Nb5Al3 (Cmmm)

Nb5Al3 was derived from Ti5In3 (Cmmm) by replacing Ti by Nb, then replacing In by Al.

Our DFT code relaxed the cell in r2SCAN, with our DFT code's soft PAW datasets, plane waves to 500 eV, Gaussian smearing of 0.1 eV. A copy was also relaxed with the hybrid HSE06 (our DFT code), PBEsol (our DFT code) and the machine-learned potential PET-MAD-S 1.6.

Computing times, on virtual CPUs of a shared Intel Xeon server
Method | k-points | One run
r2SCAN (our DFT code) | 6×6×10 | 71 s on 1 CPU
PBEsol (our DFT code) | 6×6×10 | 39 s on 1 CPU
rSCAN (VASP) | 6×6×10 | not given
HISS (our DFT code) | 5×5×8 | 63 s on 4 CPUs
HSE06 (our DFT code) | 5×5×8 | 60 s on 4 CPUs
PET-MAD-S 1.6 | n/a | under 1 s on 1 CPU
One run is the wall time to compute the 8-atom cell from scratch, at fixed geometry with those k-points, plus any analysis of its bands, orbitals and charges, which differs between methods.

HSE06 tends to make a metal's bands too wide and its moments too large, so a GGA is often nearer to measurement. The density of states is a broadened average over interpolated bands, and can be 20% or more from the value at the Fermi level itself.

The crystal is orthorhombic (Cmmm). Its primitive cell in POSCAR format:
Nb5Al3
1.0
4.3869 -4.3115 0
4.3869 4.3115 0
0 0 3.6164
Nb Al
5 3
Direct
0 0 0
0 0.5 0
0.5 0 0
0.7481 0.2519 0.5
0.2519 0.7481 0.5
0.5 0.5 0
0.2514 0.2514 0.5
0.7486 0.7486 0.5

Property | r2SCAN | HSE06 | PBEsol | PET-MAD-S 1.6
Formation energy (eV/atom) | −0.289 | −0.315 | −0.235 | −0.275
Volume per atom (Å³) | 17.10 | 16.98 | 16.75 | 17.11
Bulk modulus (GPa) | n/a | n/a | 160 | 140
Density of states at E_F (states/eV per atom) | 0.60 | 0.47 | 0.63 | n/a
Shear modulus (GPa) | n/a | n/a | 66 | 65
Debye temperature from elasticity (K) | n/a | n/a | 406 | 404
Highest phonon at Γ (cm⁻¹) | 334 | 335 | 332 | 331

It has no band gap in r2SCAN, and the states at the Fermi level are mainly Nb d. It has none in HISS or HSE06 either.

At 0 K, r2SCAN finds no imaginary vibration at the zone centre.